Relaxed structures: CdS

Biaxial strain was applied to CdS in the (0001) plane. Positive strain is tensile. The atoms and the rest of the lattice relaxed, so that the only stress is the imposed one.

CdS (P63mc), -1.2% biaxial strain in the (0001) plane, relaxed in PBEsol (VASP):
{"group": "P6_3mc", "cell": {"a": 4.08, "c": 6.797}, "sites": [["Cd", "2b", "1/3", "2/3", 0.002], ["S", "2b", "1/3", "2/3", 0.373]]}

CdS (P63mc), -1.2% biaxial strain in the (0001) plane, relaxed in LDA (GPAW):
{"group": "P6_3mc", "cell": {"a": 4.02, "c": 6.708}, "sites": [["Cd", "2b", "1/3", "2/3", 0.0023], ["S", "2b", "1/3", "2/3", 0.3727]]}

CdS (P63mc), +1.2% biaxial strain in the (0001) plane, relaxed in PBEsol (VASP):
{"group": "P6_3mc", "cell": {"a": 4.179, "c": 6.643}, "sites": [["Cd", "2b", "1/3", "2/3", 0.9965], ["S", "2b", "1/3", "2/3", 0.3785]]}

CdS (P63mc), +1.2% biaxial strain in the (0001) plane, relaxed in LDA (GPAW):
{"group": "P6_3mc", "cell": {"a": 4.117, "c": 6.554}, "sites": [["Cd", "2b", "1/3", "2/3", 0.9967], ["S", "2b", "1/3", "2/3", 0.3783]]}

CdS (P63mc), +2.4% biaxial strain in the (0001) plane, relaxed in PBEsol (VASP):
{"group": "P6_3mc", "cell": {"a": 4.229, "c": 6.564}, "sites": [["Cd", "2b", "1/3", "2/3", 0.9937], ["S", "2b", "1/3", "2/3", 0.3813]]}

CdS (P63mc), +2.4% biaxial strain in the (0001) plane, relaxed in LDA (GPAW):
{"group": "P6_3mc", "cell": {"a": 4.166, "c": 6.476}, "sites": [["Cd", "2b", "1/3", "2/3", 0.9938], ["S", "2b", "1/3", "2/3", 0.3812]]}

CdS (P63mc), +2.4% biaxial strain in the (0001) plane, other dimensions held, relaxed in PBEsol (VASP):
{"group": "P6_3mc", "cell": {"a": 4.229, "c": 6.721}, "sites": [["Cd", "2b", "1/3", "2/3", 0.9967], ["S", "2b", "1/3", "2/3", 0.3783]]}

CdS (P63mc), +2.4% biaxial strain in the (0001) plane, other dimensions held, relaxed in LDA (GPAW):
{"group": "P6_3mc", "cell": {"a": 4.166, "c": 6.631}, "sites": [["Cd", "2b", "1/3", "2/3", 0.9968], ["S", "2b", "1/3", "2/3", 0.3782]]}
